Computed properties of BaSnGe2O7 (Imma)

This crystal was derived from BaHfGe2O7 (Imma; itself made from La2Sn2O7 by substitution) by replacing Hf by Sn.

Method
PBEsol: plane-wave DFT (Quantum ESPRESSO), gave the structure
PBE0: hybrid DFT (VASP), at the PBEsol geometry
SevenNet-l3i5+D3(BJ): machine-learned potential, relaxed for itself

Computing times, on virtual CPUs of a shared server
Method | k-points | One run
PBEsol (Quantum ESPRESSO) | 4×4×4 | 2.3 min on 16 CPUs
r2SCAN+rVV10 (VASP) | 4×4×4 | not given
PBE0 (VASP) | 2×2×2 | not given
SevenNet-l3i5+D3(BJ) | n/a | 1.2 s on 1 CPU
One run is the wall time to compute the 22-atom cell from scratch, at fixed geometry with those k-points, plus any analysis of its bands, orbitals and charges, which differs between methods.

A machine-learned potential finds that this structure, once disturbed, distorts and gains at least 45 meV per atom.

Structure
The crystal is orthorhombic (Imma). Its primitive cell in POSCAR format:
BaSnGe2O7
1.0
-3.6268 3.3564 5.3194
3.6268 -3.3564 5.3194
3.6268 3.3564 -5.3194
O Ge Ba Sn
14 4 2 2
Direct
0.4287 0.1787 0.25
0.5713 0.8213 0.75
0.7 0.45 0.25
0.9411 0.1911 0.75
0.1078 0.8284 0.6674
0.1078 0.4404 0.2794
0.661 0.8284 0.2206
0.661 0.4404 0.8326
0.0589 0.8089 0.25
0.339 0.1716 0.7794
0.8922 0.5596 0.7206
0.3 0.55 0.75
0.339 0.5596 0.1674
0.8922 0.1716 0.3326
0 0 0.5
0.5 0.5 0
0 0.5 0
0 0.5 0.5
0 0 0
0.5 0 0.5
0.5 0.5 0.5
0.5 0 0

Stability
At 0 K, SevenNet-l3i5+D3(BJ) finds it unstable, with imaginary vibration at the zone centre (down to 113i cm⁻¹).

Properties
Band gap (eV): PBEsol gives 0.92, PBE0 gives 3.24
Formation energy (eV/atom): PBEsol gives −1.846, SevenNet-l3i5+D3(BJ) gives −1.838
Volume per atom (Å³): PBEsol gives 11.77, SevenNet-l3i5+D3(BJ) gives 11.94

In PBEsol the gap is direct; the valence edge is mainly O p.